Relaxed structures: AuFeClBr3

In AuFeClBr3, every Cl atom was replaced by F or I. Each began in the structure of AuFeClBr3, and the atoms and the lattice relaxed within its symmetry.

AuFeClBr3 (P1), spin-polarized, relaxed in HSE06+D3 (VASP):
12
Lattice="-2.8648 -3.1473 -5.686 -2.9783 -3.1812 5.658 -5.6397 6.0836 -0.0636" pbc="T T T"
Br -4.485 -1.796 -4.033
Cl -6.912 1.69 -4.012
Fe -5.801 -3.209 -2.789
Fe -5.699 2.997 -2.807
Br -4.329 -4.444 -1.288
Br -7.267 -2.009 -1.254
Br -4.228 1.762 -1.306
Br -7.165 4.197 -1.272
Au -5.748 -0.121 -1.18
Br -7.362 1.229 1.607
Cl -4.149 -1.369 1.692
Au -2.985 -3.18 4.524

AuFeClBr3 (P1), spin-polarized, relaxed in rev-vdW-DF2 (VASP):
12
Lattice="-2.9 -2.9808 -5.4101 -2.9701 -3.054 5.3832 -5.4036 5.5629 -0.1015" pbc="T T T"
Br -4.423 -1.68 -3.918
Cl -6.734 1.372 -3.942
Fe -5.76 -3.108 -2.668
Fe -5.527 2.691 -2.705
Br -4.216 -4.275 -1.198
Br -7.353 -1.998 -1.209
Br -3.982 1.524 -1.235
Br -1.716 -1.762 -1.145
Au -5.676 -0.231 -1.008
Br -7.16 1.064 1.427
Cl -4.067 -1.446 1.505
Au -3.009 -3.049 4.44

AuFeClBr3 (P1), spin-polarized, relaxed in r2SCAN+D3(BJ) (VASP):
12
Lattice="-2.8792 -3.0139 -5.4844 -2.974 -3.0687 5.46 -5.3701 5.5894 -0.0807" pbc="T T T"
Cl -6.71 1.395 -3.953
Br -4.412 -1.729 -3.945
Fe -5.741 -3.139 -2.694
Fe -5.499 2.697 -2.722
Br -4.219 -4.316 -1.22
Br -7.281 -2.023 -1.192
Br -3.978 1.52 -1.248
Br -7.039 3.813 -1.22
Au -5.63 -0.25 -1.074
Br -7.144 1.038 1.487
Cl -4.072 -1.427 1.56
Au -2.993 -3.072 4.439

AuFeFBr3 (P1), spin-polarized, relaxed in rev-vdW-DF2 (VASP):
12
Lattice="-2.6618 -3.1322 -5.2491 -2.6581 -3.3561 5.2649 -4.7902 5.8931 -0.2188" pbc="T T T"
Br -3.947 -1.83 -3.863
F -6.104 1.998 -3.778
Fe -5.008 2.947 -2.704
Fe -5.273 -3.244 -2.587
Br -8.557 1.066 -1.744
Br -3.502 1.363 -1.643
Au -5.091 -0.452 -1.162
Br -6.357 3.865 -0.899
Br -6.622 -2.325 -0.781
Br -6.34 1.005 1.284
F -3.707 -1.061 1.588
Au -7.484 2.382 3.985

AuFeFBr3 (P1), spin-polarized, relaxed in r2SCAN+D3(BJ) (VASP):
12
Lattice="-2.6344 -3.2158 -5.318 -2.6771 -3.3273 5.2869 -4.7438 5.9096 -0.1362" pbc="T T T"
Br -3.955 -1.902 -3.885
F -6.056 1.945 -3.747
Fe -4.975 2.89 -2.687
Fe -5.259 -3.336 -2.635
Br -8.496 1.022 -1.698
Br -3.468 1.338 -1.614
Au -5.039 -0.461 -1.14
Br -6.263 3.88 -0.884
Br -6.547 -2.347 -0.832
Br -6.348 0.997 1.349
F -3.705 -1.066 1.624
Au -7.432 2.438 4.094

AuFeIBr3 (P1), spin-polarized, unstable to distortion according to a learned potential, relaxed in rev-vdW-DF2 (VASP):
12
Lattice="-2.8928 -3.1199 -5.5463 -3.0121 -2.9873 5.4256 -5.5567 5.7484 0.0369" pbc="T T T"
Br -4.505 -1.705 -4.043
I -7.015 1.21 -4.013
Fe -5.799 -3.118 -2.722
Fe -5.625 2.81 -2.643
Br -7.387 -1.907 -1.361
Br -4.234 -4.285 -1.315
Br -1.656 -1.727 -1.319
Br -4.06 1.642 -1.236
Au -5.637 -0.226 -0.753
I -4.297 -1.597 1.455
Br -7.343 1.236 1.462
Au -8.475 2.715 4.751

AuFeIBr3 (P1), spin-polarized, unstable to distortion according to a learned potential, relaxed in r2SCAN+D3(BJ) (VASP):
12
Lattice="-2.8958 -3.1469 -5.6697 -3.0091 -2.9926 5.5315 -5.5858 5.8068 0.0449" pbc="T T T"
Br -4.484 -1.764 -4.06
I -7.039 1.294 -4.072
Fe -5.795 -3.154 -2.761
Fe -5.636 2.819 -2.669
Br -4.27 -4.301 -1.27
Br -7.349 -1.957 -1.335
Br -4.111 1.672 -1.178
Br -7.189 4.016 -1.242
Au -5.714 -0.163 -1.047
I -4.302 -1.532 1.507
Br -7.334 1.216 1.564
Au -8.564 2.818 4.576
